Relaxed structures: HfZrO4

One point defect at a time was put into HfZrO4: Zr vacancy; Hf vacancy. The perfect cell has 24 atoms. Its lattice was held, and the atoms relaxed.

A neutral Zr vacancy in HfZrO4 (P21/m), 24-atom cell, spin-polarized, relaxed in PBEsol (VASP):
23
Lattice="-5.1534 3.5703 0.0004 5.1534 3.5703 -0.0004 0.0005 -3.5703 -7.1373" pbc="T T T"
Hf -1.465 -0.893 -6.365
O 2.756 0.757 -6.392
O -2.398 1.029 -6.392
O 0.183 -2.796 -6.185
O 0.183 1.011 -6.185
Hf -1.186 2.678 -6.016
O -0.076 -0.893 -4.608
O 2.537 2.678 -4.561
Zr -3.84 0.93 -4.397
Zr 1.314 0.855 -4.398
O -2.63 2.678 -4.423
O 0.076 2.678 -4.417
Zr 3.974 2.678 -2.767
O 0.184 0.73 -2.688
O 0.184 4.626 -2.688
O -2.516 0.813 -2.589
O 2.637 0.973 -2.59
O 2.298 2.678 -1.348
Hf 1.172 0.863 -0.895
Hf 1.172 4.493 -0.895
O -0.303 6.248 -0.837
O -2.931 2.678 -0.693
O -0.037 2.678 -0.649

A neutral Hf vacancy in HfZrO4 (P21/m), 24-atom cell, spin-polarized, relaxed in PBEsol (VASP):
23
Lattice="-5.1534 3.5703 0.0004 5.1534 3.5703 -0.0004 0.0005 -3.5703 -7.1373" pbc="T T T"
Hf -1.057 2.874 -6.301
O 0.414 -2.505 -6.186
O -0.259 0.988 -6.075
Hf -0.936 -0.929 -6.001
O 2.939 0.965 -5.906
O -2.348 2.381 -4.671
Zr 1.282 1.065 -4.561
O 0.192 2.854 -4.485
O 0.274 -0.767 -4.355
O 2.761 2.973 -4.437
Zr -3.813 1.015 -4.064
O -0.098 1.074 -2.859
Zr -1.271 2.77 -2.886
O 2.365 0.848 -2.733
O -0.267 4.579 -2.742
Zr 3.77 2.75 -2.505
O -2.603 1.073 -2.42
Hf 1.006 1.231 -1.084
O 5.061 3.081 -0.959
O -0.459 2.595 -0.89
O 2.704 2.329 -0.641
O 1.819 5.592 -0.368
O -2.8 3.177 -0.137
